Relaxed structures: Ga3AlB2N6

In Ga3AlB2N6, every Ga atom was replaced by Sc or In. Each began in the structure of Ga3AlB2N6, and the atoms and the lattice relaxed within its symmetry.

Sc3AlB2N6 (Cm), relaxed in rev-vdW-DF2 (VASP):
{"group": "Cm", "cell": {"a": 13.866, "b": 2.929, "c": 8.095, "beta": 116.61}, "sites": [["Al", "2a", 0.1602, 0.5, 0.7102], ["B", "2a", 0.3194, 0, 0.6665], ["B", "2a", 0.4671, 0.5, 0.4343], ["N", "2a", 0.0734, 0, 0.5865], ["N", "2a", 0.1211, 0, 0.1956], ["N", "2a", 0.1893, 0.5, 0.9517], ["N", "2a", 0.2576, 0.5, 0.6059], ["N", "2a", 0.4243, 0, 0.3454], ["N", "2a", 0.4282, 0, 0.7889], ["Sc", "2a", 0.0361, 0, 0.896], ["Sc", "2a", 0.0997, 0.5, 0.3421], ["Sc", "2a", 0.257, 0, 0.1436]]}

Sc3AlB2N6 (Cm), held on the lattice of Ga3AlB2N6, relaxed in rev-vdW-DF2 (VASP):
{"group": "Cm", "cell": {"a": 14.056, "b": 2.848, "c": 8.002, "beta": 119.76}, "sites": [["Al", "2a", 0.1698, 0.5, 0.7234], ["B", "2a", 0.3171, 0, 0.6538], ["B", "2a", 0.4685, 0.5, 0.4425], ["N", "2a", 0.0789, 0, 0.597], ["N", "2a", 0.1112, 0, 0.1892], ["N", "2a", 0.1952, 0.5, 0.9667], ["N", "2a", 0.2555, 0.5, 0.6048], ["N", "2a", 0.4246, 0, 0.3507], ["N", "2a", 0.4297, 0, 0.7521], ["Sc", "2a", 0.039, 0, 0.8809], ["Sc", "2a", 0.0889, 0.5, 0.3362], ["Sc", "2a", 0.2549, 0, 0.1694]]}
